Crystal record: TiNb2Ga (P4/mmm)

The starting structure is a calculated one from the Alexandria database (agm001228802).

The geometry is from r2SCAN (our DFT code, 500 eV cutoff) under symmetry constraints. Values from PBEsol (our DFT code) follow a separate relaxation.

Computing times, on virtual CPUs of a shared AMD EPYC server
Method | k-points | One run
r2SCAN (our DFT code) | 9×9×8 | 28 s on 1 CPU
r2SCAN (VASP) | 9×9×8 | not given
PBEsol (our DFT code) | 9×9×8 | 15 s on 1 CPU
r2SCAN+SOC (our DFT code) | 9×9×8 | 44 s on 1 CPU
r2SCAN-L (VASP) | 9×9×8 | not given
HSE06 (our DFT code) | 7×7×7 | 43 s on 2 CPUs
One run is the wall time to compute the 4-atom cell from scratch, at fixed geometry with those k-points, plus any analysis of its bands, orbitals and charges, which differs between methods.

The plasma energy is the unscreened one, from the bands' slopes on the Fermi surface, which was sampled on a fine grid of its own, and not on the k-mesh. It is not the plasmon's energy, which is shifted by transitions between bands. Among metals that have been measured, Drude fits to optical data mostly come within 10% of such values for simple and noble metals. They are up to about 40% lower for transition metals and their compounds, and lower still for strongly correlated ones. The mean over directions is a root mean square. The product ρλ of resistivity and mean free path follows from the Fermi surface alone, which was sampled on a fine grid of its own, and not on the k-mesh. It assumes one mean free path λ for all electrons, and gives neither ρ nor λ by itself. The smaller it is, the less resistivity a thin film's or wire's surfaces add. As a guide to real films it is rough: among metals that have been measured, fits to resistivity against thickness match it for some, and are larger for most, at times tenfold. The mean over directions is a harmonic one, and can be far from the value in any one direction: here the values in the basal plane and along c differ by a factor of up to 1.8.

The crystal is tetragonal (P4/mmm). Its primitive cell in JSON:
{"lattice_angstrom": [[3.8879, 0.0, 0.0], [0.0, 3.8879, 0.0], [0.0, 0.0, 4.4381]], "species": ["Ti", "Ga", "Nb", "Nb"], "fractional": [[0.0, 0.0, 0.0], [0.5, 0.5, 0.0], [0.0, 0.5, 0.5], [0.5, 0.0, 0.5]]}

Formation energy (eV/atom): r2SCAN gives −0.290, PBEsol gives −0.270
Volume per atom (Å³): r2SCAN gives 16.77, PBEsol gives 16.35
Drude plasma energy (mean over directions), in eV: r2SCAN gives 4.69, PBEsol gives 4.79
Resistivity times mean free path, ρλ (mean over directions), in 10⁻¹⁶ Ω m²: r2SCAN gives 9.2, PBEsol gives 8.8

It has no band gap in r2SCAN, and the states at the Fermi level are mainly Nb d and Ti d. It has none in HSE06 either.

At 0 K, PBEsol finds it unstable against strain.